Relaxed structures: S

Biaxial strain was applied to pure S in the (0001) plane. Positive strain is tensile. The atoms and the rest of the lattice relaxed, so that the only stress is the imposed one.

S (R-3), relaxed in HSE06+D3 (VASP):
{"group": "R-3", "cell": {"a": 10.918, "c": 4.537}, "sites": [["S", "18f", 0.0429, 0.8565, 0.0969]]}

S (R-3), relaxed in rev-vdW-DF2 (Quantum ESPRESSO):
{"group": "R-3", "cell": {"a": 10.602, "c": 4.165}, "sites": [["S", "18f", 0.0423, 0.847, 0.1095]]}

S (R-3), relaxed in LDA (VASP):
{"group": "R-3", "cell": {"a": 10.242, "c": 4.031}, "sites": [["S", "18f", 0.0438, 0.8438, 0.1119]]}

S (R-3), +0.75% biaxial strain in the (0001) plane, relaxed in HSE06+D3 (VASP):
{"group": "R-3", "cell": {"a": 11.003, "c": 4.511}, "sites": [["S", "18f", 0.0423, 0.8574, 0.0973]]}

S (R-3), +0.75% biaxial strain in the (0001) plane, relaxed in rev-vdW-DF2 (Quantum ESPRESSO):
{"group": "R-3", "cell": {"a": 10.681, "c": 4.14}, "sites": [["S", "18f", 0.0419, 0.8479, 0.1097]]}

S (R-3), +0.75% biaxial strain in the (0001) plane, relaxed in r2SCAN+D3(BJ) (VASP):
{"group": "R-3", "cell": {"a": 10.8, "c": 4.159}, "sites": [["S", "18f", 0.0421, 0.8523, 0.1056]]}

S (R-3), +0.75% biaxial strain in the (0001) plane, relaxed in LDA (VASP):
{"group": "R-3", "cell": {"a": 10.318, "c": 3.999}, "sites": [["S", "18f", 0.0433, 0.8447, 0.1123]]}

S (R-3), +1.5% biaxial strain in the (0001) plane, relaxed in HSE06+D3 (VASP):
{"group": "R-3", "cell": {"a": 11.085, "c": 4.493}, "sites": [["S", "18f", 0.042, 0.8584, 0.0976]]}

S (R-3), +1.5% biaxial strain in the (0001) plane, relaxed in rev-vdW-DF2 (Quantum ESPRESSO):
{"group": "R-3", "cell": {"a": 10.761, "c": 4.119}, "sites": [["S", "18f", 0.0414, 0.8488, 0.1098]]}

S (R-3), +1.5% biaxial strain in the (0001) plane, relaxed in r2SCAN+D3(BJ) (VASP):
{"group": "R-3", "cell": {"a": 10.88, "c": 4.141}, "sites": [["S", "18f", 0.0417, 0.8533, 0.1058]]}

S (R-3), +1.5% biaxial strain in the (0001) plane, relaxed in LDA (VASP):
{"group": "R-3", "cell": {"a": 10.395, "c": 3.974}, "sites": [["S", "18f", 0.0428, 0.8455, 0.1124]]}

S (R-3), +2.25% biaxial strain in the (0001) plane, relaxed in HSE06+D3 (VASP):
{"group": "R-3", "cell": {"a": 11.167, "c": 4.478}, "sites": [["S", "18f", 0.0414, 0.8592, 0.0977]]}

S (R-3), +2.25% biaxial strain in the (0001) plane, relaxed in rev-vdW-DF2 (Quantum ESPRESSO):
{"group": "R-3", "cell": {"a": 10.84, "c": 4.103}, "sites": [["S", "18f", 0.0411, 0.8497, 0.1099]]}

S (R-3), +2.25% biaxial strain in the (0001) plane, relaxed in r2SCAN+D3(BJ) (VASP):
{"group": "R-3", "cell": {"a": 10.961, "c": 4.128}, "sites": [["S", "18f", 0.0414, 0.8542, 0.1059]]}

S (R-3), +2.25% biaxial strain in the (0001) plane, relaxed in LDA (VASP):
{"group": "R-3", "cell": {"a": 10.472, "c": 3.95}, "sites": [["S", "18f", 0.0426, 0.8466, 0.1127]]}

S (R-3), +2.25% biaxial strain in the (0001) plane, other dimensions held, relaxed in HSE06+D3 (VASP):
{"group": "R-3", "cell": {"a": 11.167, "c": 4.536}, "sites": [["S", "18f", 0.0415, 0.8593, 0.0966]]}

S (R-3), +2.25% biaxial strain in the (0001) plane, other dimensions held, relaxed in rev-vdW-DF2 (Quantum ESPRESSO):
{"group": "R-3", "cell": {"a": 10.84, "c": 4.165}, "sites": [["S", "18f", 0.0412, 0.8499, 0.1085]]}

S (R-3), +2.25% biaxial strain in the (0001) plane, other dimensions held, relaxed in r2SCAN+D3(BJ) (VASP):
{"group": "R-3", "cell": {"a": 10.961, "c": 4.18}, "sites": [["S", "18f", 0.0415, 0.8543, 0.1047]]}

S (R-3), +2.25% biaxial strain in the (0001) plane, other dimensions held, relaxed in LDA (VASP):
{"group": "R-3", "cell": {"a": 10.472, "c": 4.03}, "sites": [["S", "18f", 0.0428, 0.8467, 0.1105]]}
